Relaxed structures: Cr3Si

In Cr3Si, a fraction x of the Cr atoms was replaced by Mo. Every composition used one cell of 8 atoms with 6 of these sites, and the atoms and the lattice relaxed.

Cr3Mo3Si2 (R32), relaxed in PBE (VASP):
{"group": "R32", "cell": {"a": 6.688, "c": 8.183}, "sites": [["Cr", "9e", 0, 0.2509, 0.5], ["Mo", "9d", 0, 0.7503, 0], ["Si", "6c", 0, 0, 0.2584]]}
